Relaxed structures: Si3Ge2Sn

In strained Si3Ge2Sn, one Ge atom in 8 (next to 4 Si) was replaced by P, As or Bi. All runs used one cell of 24 atoms, in which the atoms and the lattice normal to the strained plane relaxed.

Si3Ge2Sn (P3m1), under +1% of biaxial strain in the (0001) plane (on the ordered crystal's own axes), relaxed in PBEsol (VASP):
{"group": "P3m1", "cell": {"a": 4.066, "c": 9.81}, "sites": [["Ge", "1a", 0, 0, 0.919], ["Ge", "1b", "1/3", "2/3", 0.5991], ["Si", "1a", 0, 0, 0.674], ["Si", "1c", "2/3", "1/3", 0.2331], ["Si", "1c", "2/3", "1/3", 0.9949], ["Sn", "1b", "1/3", "2/3", 0.3298]]}

Si3Ge2Sn (P3m1), under +1% of biaxial strain in the (0001) plane (on the ordered crystal's own axes), relaxed in MS2 (VASP):
{"group": "P3m1", "cell": {"a": 4.066, "c": 9.855}, "sites": [["Ge", "1a", 0, 0, 0.9189], ["Ge", "1b", "1/3", "2/3", 0.5985], ["Si", "1a", 0, 0, 0.6744], ["Si", "1c", "2/3", "1/3", 0.2324], ["Si", "1c", "2/3", "1/3", 0.9958], ["Sn", "1b", "1/3", "2/3", 0.3301]]}

Si3Ge2Sn (P3m1), under +1% of biaxial strain in the (0001) plane (on the ordered crystal's own axes), relaxed in LDA (CP2K):
{"group": "P3m1", "cell": {"a": 4.066, "c": 9.659}, "sites": [["Ge", "1a", 0, 0, 0.9193], ["Ge", "1b", "1/3", "2/3", 0.5986], ["Si", "1a", 0, 0, 0.6732], ["Si", "1c", "2/3", "1/3", 0.2353], ["Si", "1c", "2/3", "1/3", 0.9949], ["Sn", "1b", "1/3", "2/3", 0.3286]]}

P substituting for Ge (next to 4 Si) in Si3Ge2Sn (P3m1), under +1% of biaxial strain in the (0001) plane (on the ordered crystal's own axes), 1 in 8, spin-polarized, relaxed in PBEsol (VASP):
{"group": "P3m1", "cell": {"a": 8.132, "c": 9.692}, "sites": [["Ge", "1b", "1/3", "2/3", 0.5944], ["Ge", "3d", 0.3329, 0.1664, 0.6052], ["Ge", "3d", 0.5011, 0.0021, 0.9194], ["P", "1a", 0, 0, 0.9205], ["Si", "1a", 0, 0, 0.6819], ["Si", "1c", "2/3", "1/3", 0.2377], ["Si", "1c", "2/3", "1/3", 0.9962], ["Si", "3d", 0.0019, 0.5009, 0.6727], ["Si", "3d", 0.164, 0.328, 0.9898], ["Si", "3d", 0.164, 0.3281, 0.2302], ["Sn", "1b", "1/3", "2/3", 0.3189], ["Sn", "3d", 0.3319, 0.1659, 0.3328]]}

P substituting for Ge (next to 4 Si) in Si3Ge2Sn (P3m1), under +1% of biaxial strain in the (0001) plane (on the ordered crystal's own axes), 1 in 8, spin-polarized, relaxed in MS2 (VASP):
{"group": "P3m1", "cell": {"a": 8.132, "c": 9.722}, "sites": [["Ge", "1b", "1/3", "2/3", 0.5936], ["Ge", "3d", 0.3324, 0.1662, 0.6048], ["Ge", "3d", 0.501, 0.002, 0.9194], ["P", "1a", 0, 0, 0.9207], ["Si", "1a", 0, 0, 0.6835], ["Si", "1c", "2/3", "1/3", 0.2372], ["Si", "1c", "2/3", "1/3", 0.9971], ["Si", "3d", 0.0018, 0.5009, 0.6733], ["Si", "3d", 0.1633, 0.3265, 0.9899], ["Si", "3d", 0.1639, 0.3279, 0.2291], ["Sn", "1b", "1/3", "2/3", 0.3186], ["Sn", "3d", 0.3315, 0.1658, 0.3331]]}

P substituting for Ge (next to 4 Si) in Si3Ge2Sn (P3m1), under +1% of biaxial strain in the (0001) plane (on the ordered crystal's own axes), 1 in 8, spin-polarized, relaxed in LDA (CP2K):
{"group": "P3m1", "cell": {"a": 8.132, "c": 9.534}, "sites": [["Ge", "1b", "1/3", "2/3", 0.595], ["Ge", "3d", 0.333, 0.1665, 0.6044], ["Ge", "3d", 0.5013, 0.0026, 0.9199], ["P", "1a", 0, 0, 0.9213], ["Si", "1a", 0, 0, 0.6803], ["Si", "1c", "2/3", "1/3", 0.2395], ["Si", "1c", "2/3", "1/3", 0.9959], ["Si", "3d", 0.0014, 0.5007, 0.6719], ["Si", "3d", 0.1644, 0.3288, 0.2326], ["Si", "3d", 0.1645, 0.3289, 0.9899], ["Sn", "1b", "1/3", "2/3", 0.3189], ["Sn", "3d", 0.3319, 0.1659, 0.3311]]}

As substituting for Ge (next to 4 Si) in Si3Ge2Sn (P3m1), under +1% of biaxial strain in the (0001) plane (on the ordered crystal's own axes), 1 in 8, spin-polarized, relaxed in PBEsol (VASP):
{"group": "P3m1", "cell": {"a": 8.132, "c": 9.757}, "sites": [["As", "1a", 0, 0, 0.9212], ["Ge", "1b", "1/3", "2/3", 0.5986], ["Ge", "3d", 0.3342, 0.1671, 0.602], ["Ge", "3d", 0.5011, 0.0023, 0.9179], ["Si", "1a", 0, 0, 0.673], ["Si", "1c", "2/3", "1/3", 0.2348], ["Si", "1c", "2/3", "1/3", 0.995], ["Si", "3d", 0.001, 0.5005, 0.6724], ["Si", "3d", 0.1658, 0.3316, 0.2327], ["Si", "3d", 0.1703, 0.3407, 0.9941], ["Sn", "1b", "1/3", "2/3", 0.3266], ["Sn", "3d", 0.333, 0.1665, 0.3311]]}

As substituting for Ge (next to 4 Si) in Si3Ge2Sn (P3m1), under +1% of biaxial strain in the (0001) plane (on the ordered crystal's own axes), 1 in 8, spin-polarized, relaxed in MS2 (VASP):
{"group": "P3m1", "cell": {"a": 8.132, "c": 9.788}, "sites": [["As", "1a", 0, 0, 0.9215], ["Ge", "1b", "1/3", "2/3", 0.5979], ["Ge", "3d", 0.3339, 0.1669, 0.6016], ["Ge", "3d", 0.5011, 0.0022, 0.918], ["Si", "1a", 0, 0, 0.6751], ["Si", "1c", "2/3", "1/3", 0.2338], ["Si", "1c", "2/3", "1/3", 0.9956], ["Si", "3d", 0.0013, 0.5006, 0.673], ["Si", "3d", 0.1658, 0.3315, 0.2316], ["Si", "3d", 0.1696, 0.3391, 0.9944], ["Sn", "1b", "1/3", "2/3", 0.3264], ["Sn", "3d", 0.3329, 0.1664, 0.3312]]}

As substituting for Ge (next to 4 Si) in Si3Ge2Sn (P3m1), under +1% of biaxial strain in the (0001) plane (on the ordered crystal's own axes), 1 in 8, spin-polarized, relaxed in LDA (CP2K):
{"group": "P3m1", "cell": {"a": 8.132, "c": 9.598}, "sites": [["As", "1a", 0, 0, 0.9222], ["Ge", "1b", "1/3", "2/3", 0.5989], ["Ge", "3d", 0.3341, 0.1671, 0.6013], ["Ge", "3d", 0.5011, 0.0022, 0.9184], ["Si", "1a", 0, 0, 0.6718], ["Si", "1c", "2/3", "1/3", 0.2367], ["Si", "1c", "2/3", "1/3", 0.9949], ["Si", "3d", 0.0009, 0.5004, 0.6713], ["Si", "3d", 0.1661, 0.3321, 0.2351], ["Si", "3d", 0.1708, 0.3415, 0.9942], ["Sn", "1b", "1/3", "2/3", 0.3263], ["Sn", "3d", 0.333, 0.1665, 0.3295]]}

Bi substituting for Ge (next to 4 Si) in Si3Ge2Sn (P3m1), under +1% of biaxial strain in the (0001) plane (on the ordered crystal's own axes), 1 in 8, relaxed in PBEsol (VASP):
{"group": "P3m1", "cell": {"a": 8.132, "c": 9.93}, "sites": [["Bi", "1a", 0, 0, 0.9209], ["Ge", "1b", "1/3", "2/3", 0.6055], ["Ge", "3d", 0.3384, 0.1692, 0.5954], ["Ge", "3d", 0.5016, 0.0033, 0.9163], ["Si", "1a", 0, 0, 0.6516], ["Si", "1c", "2/3", "1/3", 0.2285], ["Si", "1c", "2/3", "1/3", 0.9938], ["Si", "3d", 0.1689, 0.3378, 0.2373], ["Si", "3d", 0.1815, 0.363, 0.0027], ["Si", "3d", 0.5002, 0.0005, 0.6736], ["Sn", "1b", "1/3", "2/3", 0.3405], ["Sn", "3d", 0.3359, 0.1679, 0.3277]]}

Bi substituting for Ge (next to 4 Si) in Si3Ge2Sn (P3m1), under +1% of biaxial strain in the (0001) plane (on the ordered crystal's own axes), 1 in 8, relaxed in MS2 (VASP):
{"group": "P3m1", "cell": {"a": 8.132, "c": 9.938}, "sites": [["Bi", "1a", 0, 0, 0.9215], ["Ge", "1b", "1/3", "2/3", 0.606], ["Ge", "3d", 0.3385, 0.1692, 0.595], ["Ge", "3d", 0.5017, 0.0034, 0.9168], ["Si", "1a", 0, 0, 0.6522], ["Si", "1c", "2/3", "1/3", 0.2285], ["Si", "1c", "2/3", "1/3", 0.9948], ["Si", "3d", 0.1693, 0.3386, 0.2359], ["Si", "3d", 0.1819, 0.3637, 0.0025], ["Si", "3d", 0.5006, 0.0012, 0.6741], ["Sn", "1b", "1/3", "2/3", 0.3413], ["Sn", "3d", 0.3354, 0.1677, 0.3275]]}

Bi substituting for Ge (next to 4 Si) in Si3Ge2Sn (P3m1), under +1% of biaxial strain in the (0001) plane (on the ordered crystal's own axes), 1 in 8, relaxed in LDA (CP2K):
{"group": "P3m1", "cell": {"a": 8.132, "c": 9.725}, "sites": [["Bi", "1a", 0, 0, 0.9222], ["Ge", "1b", "1/3", "2/3", 0.6051], ["Ge", "3d", 0.338, 0.169, 0.5957], ["Ge", "3d", 0.5015, 0.0031, 0.9173], ["Si", "1a", 0, 0, 0.6508], ["Si", "1c", "2/3", "1/3", 0.2315], ["Si", "1c", "2/3", "1/3", 0.9937], ["Si", "3d", 0.1688, 0.3376, 0.2394], ["Si", "3d", 0.1815, 0.363, 0.0017], ["Si", "3d", 0.5002, 0.0004, 0.6721], ["Sn", "1b", "1/3", "2/3", 0.3387], ["Sn", "3d", 0.3357, 0.1678, 0.3265]]}
